YNi2P2C (I4/mmm)

YNi2P2C was modelled from YNi2B2C (I4/mmm) by replacing B by P.

PBE: plane-wave DFT (VASP), gave the structure
PET-OMat-S: machine-learned potential, relaxed for itself

Computing times, on virtual CPUs of a shared server
Method | k-points | One run
PBE (VASP) | 12×12×12 | 3.4 min on 2 CPUs
SCAN (VASP) | 12×12×12 | 8.1 min on 4 CPUs
PET-OMat-S | n/a | under 1 s on 1 CPU
One run is the wall time to compute the 6-atom cell from scratch, at fixed geometry with those k-points, plus any analysis of its bands, orbitals and charges, which differs between methods.

The properties listed below are for a state with no moment on Ni. The formation energy's elemental references include diamond-cubic C and orthorhombic P. The plasma energy is the unscreened one, from the bands' slopes on the Fermi surface, which was sampled on a fine grid of its own, and not on the k-mesh. It is not the plasmon's energy, which is shifted by transitions between bands. Among metals that have been measured, Drude fits to optical data mostly come within 10% of such values for simple and noble metals. They are up to about 40% lower for transition metals and their compounds, and lower still for strongly correlated ones. The mean over directions is a root mean square. The product ρλ of resistivity and mean free path follows from the Fermi surface alone, which was sampled on a fine grid of its own, and not on the k-mesh. It assumes one mean free path λ for all electrons, and gives neither ρ nor λ by itself. The smaller it is, the less resistivity a thin film's or wire's surfaces add. As a guide to real films it is rough: among metals that have been measured, fits to resistivity against thickness match it for some, and are larger for most, at times tenfold. The mean over directions is a harmonic one.

The crystal is tetragonal (I4/mmm). Its primitive cell in extended XYZ format, in Å:
6
Lattice="-3.7088 0 0 0 3.7088 0 1.8544 -1.8544 -5.8903" pbc="T T T"
P -1.854 1.854 -4.17
P 0 0 -1.721
C 0 0 0
Ni -1.854 0 -2.945
Ni 0 1.854 -2.945
Y -1.854 1.854 0

Method | Formation energy (eV/atom) | Volume per atom (Å³) | Drude plasma energy (mean over directions), in eV | Resistivity times mean free path, ρλ (mean over directions), in 10⁻¹⁶ Ω m²
PBE | −0.610 | 13.50 | 4.43 | 11.8
PET-OMat-S | −0.620 | 13.48 | n/a | n/a

It has no band gap in PBE.

At 0 K, PET-OMat-S finds it unstable, with imaginary vibration at the zone centre (down to 79i cm⁻¹).